Relaxed structures: RuIr

One point defect at a time was put into RuIr: Ir-on-Ru antisite; Ir vacancy; H interstitial. The perfect cell has 32 atoms. Its lattice was held, and the atoms relaxed.

A neutral Ir-on-Ru antisite in RuIr (P4/mmm), 32-atom cell, relaxed in PBEsol (VASP):
{"group": "I4/mmm", "cell": {"a": 10.731, "c": 7.61}, "sites": [["Ir", "2a", 0, 0, 0], ["Ir", "16k", 0.125, 0.375, 0.25], ["Ir", "16m", 0.1254, 0.1254, 0.251], ["Ru", "2b", 0, 0, 0.5], ["Ru", "4c", 0, 0.5, 0], ["Ru", "8h", 0.2495, 0.2495, 0.5], ["Ru", "8i", 0, 0.2508, 0], ["Ru", "8j", 0, 0.25, 0.5]]}

A neutral Ir vacancy in RuIr (P4/mmm), 32-atom cell, relaxed in PBEsol (VASP):
{"group": "I4/mmm", "cell": {"a": 10.731, "c": 7.61}, "sites": [["Ir", "2b", 0, 0, 0.5], ["Ir", "4c", 0, 0.5, 0], ["Ir", "8h", 0.2489, 0.2489, 0.5], ["Ir", "8i", 0, 0.2492, 0], ["Ir", "8j", 0, 0.2508, 0.5], ["Ru", "16k", 0.1248, 0.3752, 0.25], ["Ru", "16m", 0.1236, 0.1236, 0.2464]]}

A neutral H interstitial in RuIr (P4/mmm), 32-atom cell, relaxed in PBEsol (VASP):
{"group": "I4/mmm", "cell": {"a": 10.731, "c": 7.61}, "sites": [["H", "2a", 0, 0, 0], ["Ir", "4d", 0, 0.5, 0.25], ["Ir", "4e", 0, 0, 0.256], ["Ir", "8f", 0.25, 0.25, 0.25], ["Ir", "16n", 0, 0.2506, 0.2507], ["Ru", "8h", 0.125, 0.125, 0.5], ["Ru", "8h", 0.1277, 0.1277, 0], ["Ru", "16l", 0.1248, 0.3747, 0]]}
